Relaxed structures: BeSiN2

Films of BeSiN2 with (100) faces were cut to different thicknesses. Each has the bulk's composition, and bare surfaces. The in-plane lattice was held at the bulk's, and all atoms relaxed.

The (100) surface of BeSiN2 (Pna21), 5.0 Å film, relaxed in HSE06 (VASP):
16
Lattice="5.7284 0 0 0 4.6598 0 0 0 16.3394" pbc="T T F"
N 3.604 0.634 6.566
N 0.675 0.654 6.579
Be 0.707 2.208 6.784
Si 3.596 2.246 6.855
N 2.139 3.007 6.925
Be 5.05 4.569 6.861
Si 2.105 0.039 7.114
N 5.038 2.935 7.35
N 2.174 0.605 8.989
Si 4.969 2.369 9.225
N 5.004 0.677 9.415
Be 2.186 2.239 9.479
Si 0.732 4.576 9.484
Be 3.571 4.538 9.556
N 0.739 2.964 9.774
N 3.54 2.984 9.76

The (100) surface of BeSiN2 (Pna21), 5.0 Å film, relaxed in PBEsol (VASP):
16
Lattice="5.7439 0 0 0 4.6758 0 0 0 16.3394" pbc="T T F"
N 3.618 0.63 6.558
N 0.674 0.657 6.572
Be 0.707 2.216 6.784
Si 3.606 2.252 6.864
N 2.138 3.014 6.937
Be 5.064 4.585 6.878
Si 2.11 0.042 7.119
N 5.06 2.95 7.354
N 2.188 0.612 8.986
Si 4.982 2.38 9.22
N 5.01 0.676 9.402
Be 2.192 2.247 9.461
Si 0.734 4.59 9.476
Be 3.579 4.554 9.556
N 0.746 2.968 9.781
N 3.546 2.995 9.767

The (100) surface of BeSiN2 (Pna21), 5.0 Å film, relaxed in r2SCAN (VASP):
16
Lattice="5.7459 0 0 0 4.6761 0 0 0 16.3394" pbc="T T F"
N 3.613 0.637 6.569
N 0.679 0.657 6.574
Be 0.709 2.213 6.779
Si 3.607 2.256 6.843
Be 5.067 4.584 6.844
N 2.147 3.018 6.917
Si 2.109 0.036 7.108
N 5.052 2.946 7.338
N 2.179 0.608 9.001
Si 4.982 2.374 9.232
N 5.02 0.68 9.422
Be 2.194 2.246 9.495
Si 0.734 4.594 9.496
Be 3.582 4.551 9.561
N 0.74 2.975 9.77
N 3.552 2.995 9.765

The (100) surface of BeSiN2 (Pna21), 7.5 Å film, relaxed in HSE06 (VASP):
24
Lattice="5.7284 0 0 0 4.6598 0 0 0 18.8274" pbc="T T F"
N 0.673 0.641 6.558
N 3.557 0.607 6.56
Be 0.691 2.185 6.78
Si 3.566 2.222 6.785
Be 5.038 0.02 7.175
Si 2.064 0.05 7.227
N 2.129 2.961 7.2
N 4.989 2.928 7.345
N 2.15 0.562 8.976
N 5.003 0.616 9.077
Be 2.151 2.306 9.095
Si 5.009 2.349 9.051
Be 3.577 4.636 9.732
Si 0.719 0.019 9.776
N 0.725 2.946 9.75
N 3.578 2.892 9.851
N 0.739 0.598 11.483
N 3.6 0.631 11.627
Si 3.664 2.38 11.601
Be 0.691 2.35 11.653
Be 5.037 4.515 12.048
Si 2.162 4.552 12.042
N 2.171 2.937 12.268
N 5.056 2.971 12.269

The (100) surface of BeSiN2 (Pna21), 7.5 Å film, relaxed in PBEsol (VASP):
24
Lattice="5.7439 0 0 0 4.6758 0 0 0 18.8274" pbc="T T F"
N 0.67 0.644 6.552
N 3.573 0.601 6.555
Be 0.693 2.194 6.777
Si 3.58 2.231 6.776
Be 5.052 0.023 7.191
Si 2.069 0.052 7.227
N 2.13 2.967 7.214
N 5.012 2.946 7.339
N 2.161 0.567 8.98
Si 5.021 2.355 9.048
N 5.013 0.61 9.067
Be 2.159 2.315 9.078
Be 3.585 4.653 9.749
Si 0.723 0.017 9.779
N 0.731 2.948 9.761
N 3.583 2.905 9.847
N 0.732 0.608 11.488
N 3.614 0.629 11.613
Be 0.692 2.361 11.636
Si 3.675 2.39 11.6
Be 5.05 4.532 12.051
Si 2.164 4.569 12.052
N 2.171 2.939 12.273
N 5.074 2.982 12.276

The (100) surface of BeSiN2 (Pna21), 7.5 Å film, relaxed in r2SCAN (VASP):
24
Lattice="5.7459 0 0 0 4.6761 0 0 0 18.8274" pbc="T T F"
N 0.674 0.646 6.546
N 3.566 0.613 6.554
Be 0.691 2.192 6.765
Si 3.573 2.235 6.764
Be 5.053 0.01 7.125
Si 2.067 0.049 7.211
N 2.132 2.977 7.169
N 5 2.937 7.333
N 2.154 0.563 8.972
Si 5.024 2.356 9.05
N 5.02 0.624 9.092
Be 2.157 2.306 9.119
N 0.726 2.962 9.735
Be 3.589 4.644 9.708
Si 0.722 0.018 9.778
N 3.592 2.901 9.855
N 0.746 0.599 11.494
Si 3.679 2.387 11.616
N 3.614 0.639 11.658
Be 0.693 2.348 11.702
Be 5.055 4.53 12.063
Si 2.173 4.573 12.063
N 2.18 2.951 12.273
N 5.072 2.984 12.281

The (100) surface of BeSiN2 (Pna21), 10.0 Å film, relaxed in HSE06 (VASP):
32
Lattice="5.7284 0 0 0 4.6598 0 0 0 21.3153" pbc="T T F"
N 0.689 0.636 6.555
N 3.569 0.606 6.571
Be 0.707 2.179 6.771
Si 3.579 2.221 6.79
Be 5.056 0.031 7.211
Si 2.074 0.053 7.245
N 2.141 2.956 7.232
N 5.007 2.925 7.345
N 2.153 0.558 8.983
Si 5.029 2.331 9.032
N 5.026 0.603 9.06
Be 2.153 2.304 9.072
Si 0.734 0.021 9.817
Be 3.585 0.011 9.8
N 0.72 2.929 9.797
N 3.605 2.898 9.835
N 0.741 0.568 11.48
N 3.585 0.599 11.519
Be 0.721 2.341 11.516
Si 3.598 2.35 11.499
Be 5.017 4.633 12.244
Si 2.165 0.001 12.284
N 2.162 2.932 12.255
N 5.017 2.887 12.332
N 2.143 0.595 13.971
N 5.005 0.626 14.083
Be 2.191 2.361 14.104
Si 4.938 2.383 14.07
Be 3.571 4.509 14.544
Si 0.714 4.551 14.525
N 0.705 2.936 14.744
N 3.553 2.966 14.76

The (100) surface of BeSiN2 (Pna21), 10.0 Å film, relaxed in PBEsol (VASP):
32
Lattice="5.7439 0 0 0 4.6758 0 0 0 21.3153" pbc="T T F"
N 0.685 0.641 6.544
N 3.584 0.6 6.561
Be 0.709 2.19 6.764
Si 3.59 2.23 6.776
Be 5.069 0.033 7.217
Si 2.078 0.056 7.241
N 2.142 2.964 7.239
N 5.028 2.945 7.334
N 2.164 0.563 8.983
N 5.035 0.598 9.049
Si 5.041 2.337 9.025
Be 2.161 2.313 9.058
Si 0.737 0.019 9.816
Be 3.594 0.008 9.801
N 0.727 2.934 9.798
N 3.61 2.912 9.83
N 0.738 0.574 11.486
N 3.599 0.596 11.517
Be 0.722 2.346 11.514
Si 3.608 2.357 11.499
N 2.163 2.936 12.267
N 5.036 2.901 12.332
Si 2.169 4.675 12.29
Be 5.033 4.65 12.258
N 2.156 0.607 13.981
N 5.014 0.626 14.077
Be 2.197 2.37 14.098
Si 4.95 2.394 14.074
Si 0.718 4.568 14.54
Be 3.581 4.528 14.551
N 0.712 2.938 14.754
N 3.557 2.979 14.772

The (100) surface of BeSiN2 (Pna21), 10.0 Å film, relaxed in r2SCAN (VASP):
32
Lattice="5.7459 0 0 0 4.6761 0 0 0 21.3153" pbc="T T F"
N 0.692 0.64 6.544
N 3.58 0.612 6.566
Be 0.709 2.186 6.755
Si 3.589 2.233 6.769
Be 5.074 0.028 7.18
Si 2.08 0.053 7.232
N 2.148 2.97 7.211
N 5.022 2.935 7.333
N 2.158 0.558 8.977
Si 5.043 2.337 9.026
N 5.043 0.608 9.062
Be 2.16 2.307 9.078
Si 0.736 0.019 9.812
Be 3.597 0.01 9.792
N 0.72 2.941 9.788
N 3.618 2.906 9.835
N 0.745 0.568 11.481
N 3.593 0.603 11.527
Be 0.724 2.348 11.523
Si 3.609 2.357 11.503
Be 5.033 4.645 12.237
N 2.17 2.946 12.254
N 5.031 2.896 12.339
Si 2.17 4.675 12.289
N 2.149 0.596 13.982
N 5.021 0.632 14.104
Be 2.201 2.366 14.135
Si 4.953 2.391 14.084
Si 0.716 4.571 14.546
Be 3.582 4.524 14.56
N 0.707 2.95 14.749
N 3.565 2.978 14.771

The (100) surface of BeSiN2 (Pna21), 12.4 Å film, relaxed in HSE06 (VASP):
40
Lattice="5.7284 0 0 0 4.6598 0 0 0 23.8033" pbc="T T F"
N 0.677 0.635 6.556
N 3.558 0.605 6.575
Be 0.696 2.178 6.773
Si 3.569 2.22 6.795
Be 5.045 0.032 7.218
Si 2.062 0.053 7.249
N 2.13 2.954 7.237
N 4.998 2.925 7.351
N 2.14 0.556 8.983
Si 5.019 2.33 9.036
N 5.016 0.602 9.065
Be 2.14 2.302 9.067
Si 0.725 0.023 9.828
Be 3.572 0.014 9.812
N 0.711 2.928 9.808
N 3.59 2.897 9.834
N 0.737 0.567 11.484
N 3.563 0.591 11.513
Be 0.718 2.333 11.506
Si 3.579 2.334 11.483
Si 2.149 0.004 12.32
Be 5.01 0.003 12.297
N 2.165 2.921 12.29
N 4.992 2.897 12.319
N 2.139 0.567 13.969
N 5.018 0.598 13.995
Be 2.157 2.344 13.991
Si 5.004 2.353 13.976
N 0.712 2.932 14.739
Be 3.589 4.631 14.737
Si 0.709 0 14.767
N 3.588 2.886 14.82
N 0.731 0.595 16.452
N 3.598 0.625 16.566
Be 0.683 2.362 16.585
Si 3.666 2.383 16.554
Si 2.16 4.549 17.008
Be 5.032 4.508 17.03
N 2.17 2.935 17.228
N 5.051 2.965 17.247

The (100) surface of BeSiN2 (Pna21), 12.4 Å film, relaxed in PBEsol (VASP):
40
Lattice="5.7439 0 0 0 4.6758 0 0 0 23.8033" pbc="T T F"
N 0.674 0.64 6.542
N 3.574 0.6 6.562
Be 0.698 2.189 6.762
Si 3.581 2.229 6.778
Be 5.059 0.033 7.221
Si 2.066 0.056 7.241
N 2.131 2.963 7.24
N 5.019 2.944 7.337
N 2.152 0.562 8.981
Be 2.148 2.311 9.05
Si 5.032 2.336 9.026
N 5.026 0.597 9.05
Si 0.728 0.022 9.823
Be 3.581 0.011 9.809
N 0.717 2.933 9.806
N 3.595 2.912 9.825
N 0.733 0.572 11.487
N 3.578 0.588 11.509
Be 0.72 2.339 11.504
Si 3.589 2.341 11.48
Si 2.155 0.003 12.323
Be 5.024 0.001 12.3
N 2.166 2.925 12.294
N 5.011 2.91 12.316
N 2.149 0.574 13.978
N 5.027 0.595 13.997
Be 2.163 2.349 13.994
Si 5.016 2.36 13.98
N 0.718 2.935 14.753
N 3.592 2.899 14.823
Be 3.596 4.649 14.753
Si 0.712 4.674 14.777
N 0.725 0.607 16.467
N 3.613 0.625 16.564
Be 0.685 2.371 16.583
Si 3.678 2.394 16.562
Be 5.046 4.527 17.041
Si 2.163 4.567 17.026
N 2.17 2.938 17.241
N 5.07 2.978 17.262

The (100) surface of BeSiN2 (Pna21), 12.4 Å film, relaxed in r2SCAN (VASP):
40
Lattice="5.7459 0 0 0 4.6761 0 0 0 23.8033" pbc="T T F"
N 0.681 0.639 6.542
N 3.568 0.611 6.567
Be 0.698 2.184 6.754
Si 3.578 2.232 6.772
Be 5.063 0.029 7.184
Si 2.068 0.052 7.233
N 2.136 2.968 7.215
N 5.011 2.934 7.336
N 2.144 0.556 8.974
Si 5.032 2.336 9.027
N 5.032 0.607 9.062
Be 2.145 2.306 9.068
Si 0.725 0.022 9.82
Be 3.583 0.014 9.803
N 0.71 2.94 9.797
N 3.601 2.905 9.83
N 0.741 0.566 11.481
N 3.572 0.595 11.516
Be 0.72 2.341 11.507
Si 3.59 2.341 11.484
Si 2.156 0.003 12.32
Be 5.026 0.003 12.296
N 2.174 2.933 12.287
N 5.005 2.905 12.322
N 2.145 0.567 13.973
N 5.036 0.602 14.006
Be 2.163 2.352 14.001
Si 5.021 2.36 13.983
N 0.714 2.945 14.741
Be 3.601 4.644 14.735
N 3.602 2.895 14.83
Si 0.714 4.674 14.776
N 0.735 0.596 16.467
N 3.61 0.63 16.589
Be 0.683 2.367 16.619
Si 3.678 2.39 16.57
Be 5.048 4.522 17.049
Si 2.168 4.57 17.032
N 2.178 2.949 17.237
N 5.065 2.977 17.261
